Crystal record: Cu3AgO2 (R-3m)

This crystal was modelled from Cu2O (Pn-3m) by replacing 25% of the Cu by Ag in an ordered pattern.

How was it computed?
We optimised the atoms and lattice with plane-wave PBE in our DFT code, keeping the symmetry. For comparison we relaxed it with the machine-learned potential MACE-MPA-0, r2SCAN (our DFT code) and PBEsol (VASP).

Computing times, on virtual CPUs of a shared Intel Xeon (Granite Rapids) server
Method | k-points | One run
PBE (our DFT code) | 6×6×6 | 26 s on 1 CPU
PBEsol (VASP) | 6×6×6 | not given
r2SCAN (our DFT code) | 6×6×6 | 28 s on 1 CPU
MACE-MPA-0 | n/a | under 1 s on 1 CPU
One run is the wall time to compute the 6-atom cell from scratch, at fixed geometry with those k-points, plus any analysis of its bands, orbitals and charges, which differs between methods.

The cell's proportions changed by 33% as it relaxed. Relaxed with PBE (VASP) in place of PBE (our DFT code), this cell has proportions that differ by 2%, so its geometry is uncertain. In r2SCAN, the conduction edge lies off the points of symmetry and was only roughly located, which at times puts the electron mass 10% or more off.

What does the calculation predict?
Property | PBE | MACE-MPA-0 | r2SCAN | PBEsol
Band gap (eV) | 0.69 | n/a | 0.92 | 0.69
Formation energy (eV/atom) | −0.349 | −0.437 | −0.438 | −0.353
Volume per atom (Å³) | 14.74 | 14.54 | 14.11 | 13.78
Bulk modulus (GPa) | 66 | 72 | 85 | 88
Harmonic-mean electron mass (m_e) | n/a | n/a | 1.165 | n/a
Harmonic-mean hole mass (m_e) | 0.58 | n/a | 0.56 | 0.49
Shear modulus (GPa) | 10 | 5 | 9 | 11
Debye temperature from elasticity (K) | 173 | 126 | 169 | 179

In PBE the gap is indirect; the valence edge is mainly Cu d.

What is known of its stability?
At 0 K, PBE finds no imaginary vibration at the zone centre, though local-orbital optB88-vdW in the program SIESTA finds almost no stiffness against one strain.

Where are the atoms?
The crystal is trigonal (R-3m). Its primitive cell in fractional coordinates:
a, b, c = 4.543, 4.543, 4.543 Å; α, β, γ = 101.86°, 101.86°, 78.14°
O 0.4964 0.4964 0.5036
O 0.0036 0.0036 0.9964
Ag 0.25 0.25 0.75
Cu 0.75 0.25 0.25
Cu 0.25 0.75 0.25
Cu 0.75 0.75 0.75